Relaxed structures: BaSrRh2O6

Biaxial strain was applied to BaSrRh2O6 in the (0001) plane. Positive strain is tensile. The atoms and the rest of the lattice relaxed, so that the only stress is the imposed one.

BaSrRh2O6 (P3m1), relaxed in PBEsol (VASP):
{"group": "P3m1", "cell": {"a": 5.614, "c": 5.036}, "sites": [["Ba", "1c", "2/3", "1/3", 0.5109], ["O", "3d", 0.1596, 0.3192, 0.5908], ["O", "3d", 0.3174, 0.1587, 0.087], ["Rh", "1a", 0, 0, 0.3365], ["Rh", "1a", 0, 0, 0.8366], ["Sr", "1b", "1/3", "2/3", 0.9772]]}

BaSrRh2O6 (P3m1), relaxed in r2SCAN-L (VASP):
{"group": "P3m1", "cell": {"a": 5.668, "c": 5.057}, "sites": [["Ba", "1c", "2/3", "1/3", 0.5196], ["O", "3d", 0.1603, 0.3205, 0.5891], ["O", "3d", 0.3186, 0.1593, 0.0848], ["Rh", "1a", 0, 0, 0.3342], ["Rh", "1a", 0, 0, 0.8343], ["Sr", "1b", "1/3", "2/3", 0.985]]}

BaSrRh2O6 (P3m1), +1.2% biaxial strain in the (0001) plane, relaxed in r2SCAN (VASP):
{"group": "P3m1", "cell": {"a": 5.739, "c": 5.021}, "sites": [["Ba", "1c", "2/3", "1/3", 0.5143], ["O", "3d", 0.158, 0.3159, 0.5907], ["O", "3d", 0.3137, 0.1569, 0.0865], ["Rh", "1a", 0, 0, 0.3363], ["Rh", "1a", 0, 0, 0.8363], ["Sr", "1b", "1/3", "2/3", 0.9759]]}

BaSrRh2O6 (P3m1), +1.2% biaxial strain in the (0001) plane, relaxed in PBEsol (VASP):
{"group": "P3m1", "cell": {"a": 5.681, "c": 5.027}, "sites": [["Ba", "1c", "2/3", "1/3", 0.5047], ["O", "3d", 0.1581, 0.3163, 0.5926], ["O", "3d", 0.3144, 0.1572, 0.0889], ["Rh", "1a", 0, 0, 0.3383], ["Rh", "1a", 0, 0, 0.8385], ["Sr", "1b", "1/3", "2/3", 0.9687]]}

BaSrRh2O6 (P3m1), +1.2% biaxial strain in the (0001) plane, relaxed in r2SCAN-L (VASP):
{"group": "P3m1", "cell": {"a": 5.737, "c": 5.049}, "sites": [["Ba", "1c", "2/3", "1/3", 0.513], ["O", "3d", 0.1588, 0.3176, 0.591], ["O", "3d", 0.3155, 0.1578, 0.0867], ["Rh", "1a", 0, 0, 0.3362], ["Rh", "1a", 0, 0, 0.8363], ["Sr", "1b", "1/3", "2/3", 0.9757]]}

BaSrRh2O6 (P3m1), +2.4% biaxial strain in the (0001) plane, relaxed in r2SCAN (VASP):
{"group": "P3m1", "cell": {"a": 5.807, "c": 5.014}, "sites": [["Ba", "1c", "2/3", "1/3", 0.5075], ["O", "3d", 0.1565, 0.313, 0.5927], ["O", "3d", 0.3107, 0.1554, 0.0886], ["Rh", "1a", 0, 0, 0.3383], ["Rh", "1a", 0, 0, 0.8384], ["Sr", "1b", "1/3", "2/3", 0.9666]]}

BaSrRh2O6 (P3m1), +2.4% biaxial strain in the (0001) plane, relaxed in PBEsol (VASP):
{"group": "P3m1", "cell": {"a": 5.749, "c": 5.023}, "sites": [["Ba", "1c", "2/3", "1/3", 0.4972], ["O", "3d", 0.1566, 0.3132, 0.5946], ["O", "3d", 0.3112, 0.1556, 0.0911], ["Rh", "1a", 0, 0, 0.3405], ["Rh", "1a", 0, 0, 0.8407], ["Sr", "1b", "1/3", "2/3", 0.9592]]}

BaSrRh2O6 (P3m1), +2.4% biaxial strain in the (0001) plane, relaxed in r2SCAN-L (VASP):
{"group": "P3m1", "cell": {"a": 5.805, "c": 5.044}, "sites": [["Ba", "1c", "2/3", "1/3", 0.5057], ["O", "3d", 0.1573, 0.3146, 0.5931], ["O", "3d", 0.3124, 0.1562, 0.0889], ["Rh", "1a", 0, 0, 0.3385], ["Rh", "1a", 0, 0, 0.8386], ["Sr", "1b", "1/3", "2/3", 0.9659]]}

BaSrRh2O6 (P3m1), +3.6% biaxial strain in the (0001) plane, relaxed in r2SCAN (VASP):
{"group": "P3m1", "cell": {"a": 5.875, "c": 5.009}, "sites": [["Ba", "1c", "2/3", "1/3", 0.5001], ["O", "3d", 0.155, 0.31, 0.5947], ["O", "3d", 0.3076, 0.1538, 0.0908], ["Rh", "1a", 0, 0, 0.3404], ["Rh", "1a", 0, 0, 0.8407], ["Sr", "1b", "1/3", "2/3", 0.9569]]}

BaSrRh2O6 (P3m1), +3.6% biaxial strain in the (0001) plane, relaxed in PBEsol (VASP):
{"group": "P3m1", "cell": {"a": 5.816, "c": 5.02}, "sites": [["Ba", "1c", "2/3", "1/3", 0.4895], ["O", "3d", 0.1551, 0.3102, 0.5967], ["O", "3d", 0.308, 0.154, 0.0933], ["Rh", "1a", 0, 0, 0.3427], ["Rh", "1a", 0, 0, 0.8429], ["Sr", "1b", "1/3", "2/3", 0.9495]]}

BaSrRh2O6 (P3m1), +3.6% biaxial strain in the (0001) plane, relaxed in r2SCAN-L (VASP):
{"group": "P3m1", "cell": {"a": 5.873, "c": 5.04}, "sites": [["Ba", "1c", "2/3", "1/3", 0.4977], ["O", "3d", 0.1558, 0.3117, 0.5952], ["O", "3d", 0.3093, 0.1547, 0.0912], ["Rh", "1a", 0, 0, 0.3408], ["Rh", "1a", 0, 0, 0.8411], ["Sr", "1b", "1/3", "2/3", 0.9559]]}

BaSrRh2O6 (P3m1), +3.6% biaxial strain in the (0001) plane, other dimensions held, relaxed in r2SCAN (VASP):
{"group": "P3m1", "cell": {"a": 5.875, "c": 5.03}, "sites": [["Ba", "1c", "2/3", "1/3", 0.4975], ["O", "3d", 0.1547, 0.3094, 0.5954], ["O", "3d", 0.3071, 0.1535, 0.0914], ["Rh", "1a", 0, 0, 0.3409], ["Rh", "1a", 0, 0, 0.8413], ["Sr", "1b", "1/3", "2/3", 0.9545]]}

BaSrRh2O6 (P3m1), +3.6% biaxial strain in the (0001) plane, other dimensions held, relaxed in PBEsol (VASP):
{"group": "P3m1", "cell": {"a": 5.816, "c": 5.036}, "sites": [["Ba", "1c", "2/3", "1/3", 0.4878], ["O", "3d", 0.1549, 0.3097, 0.5971], ["O", "3d", 0.3075, 0.1538, 0.0937], ["Rh", "1a", 0, 0, 0.343], ["Rh", "1a", 0, 0, 0.8433], ["Sr", "1b", "1/3", "2/3", 0.9479]]}

BaSrRh2O6 (P3m1), +3.6% biaxial strain in the (0001) plane, other dimensions held, relaxed in r2SCAN-L (VASP):
{"group": "P3m1", "cell": {"a": 5.873, "c": 5.057}, "sites": [["Ba", "1c", "2/3", "1/3", 0.4955], ["O", "3d", 0.1556, 0.3111, 0.5958], ["O", "3d", 0.3088, 0.1544, 0.0917], ["Rh", "1a", 0, 0, 0.3412], ["Rh", "1a", 0, 0, 0.8416], ["Sr", "1b", "1/3", "2/3", 0.9539]]}
